Computed properties of Cs3KPt2H4 (P-4m2)

This crystal was derived from Rb2PtH2 (I4/mmm) by replacing 25% of the Rb by K in an ordered pattern, then replacing Rb by Cs.

Method
We optimised the atoms and lattice with plane-wave r2SCAN in our DFT code, keeping the symmetry. We then ran the hybrid HSE06 (our DFT code) on the result. For comparison we relaxed it with PBEsol (our DFT code).

Computing times, on virtual CPUs of a shared AMD EPYC server
Method | k-points | One run
r2SCAN (our DFT code) | 5×5×4 | 67 s on 1 CPU
PBEsol (our DFT code) | 5×5×4 | 30 s on 1 CPU
r2SCAN+D3(BJ)-ATM (our DFT code) | 5×5×4 | 29 s on 1 CPU
MGGAC (VASP) | 5×5×4 | not given
HSE06 (our DFT code) | 3×3×2 | 38 s on 1 CPU
DD-r2SCANH (our DFT code) | 3×3×2 | 93 s on 1 CPU
One run is the wall time to compute the 10-atom cell from scratch, at fixed geometry with those k-points, plus any analysis of its bands, orbitals and charges, which differs between methods. One run of DD-r2SCANH (our DFT code) leaves out the run for its permittivity.

Spin-orbit coupling is left out of the properties listed below, though the crystal holds Pt.

Structure
The crystal is tetragonal (P-4m2). Its primitive cell in fractional coordinates:
a, b, c = 5.958, 5.958, 8.177 Å; α, β, γ = 90°, 90°, 90°
H 0 0 0.7835
H 0.5 0.5 0.3113
H 0 0 0.1887
H 0.5 0.5 0.7165
K 0.5 0 0.75
Cs 0 0.5 0.25
Cs 0 0.5 0.75
Cs 0.5 0 0.25
Pt 0 0 0.9861
Pt 0.5 0.5 0.5139

Cs has 4 H at 2.99 to 3.02 Å; K has 4 H at 2.99 Å.

Properties
Band gap (eV): r2SCAN gives 1.92, HSE06 gives 2.46, PBEsol gives 1.61
Formation energy (eV/atom): r2SCAN gives −0.389, PBEsol gives −0.294
Volume per atom (Å³): r2SCAN gives 29.03, PBEsol gives 27.71
Harmonic-mean electron mass (m_e): r2SCAN gives 0.745, PBEsol gives 0.670
Harmonic-mean hole mass (m_e): r2SCAN gives 4.70, PBEsol gives 3.82

In r2SCAN the gap is indirect; the valence edge is mainly Pt d. The hybrid DD-r2SCANH in our DFT code disagrees on the band gap, giving 3.61 eV.

Stability
At 0 K, r2SCAN finds a vibration that is very soft or unstable.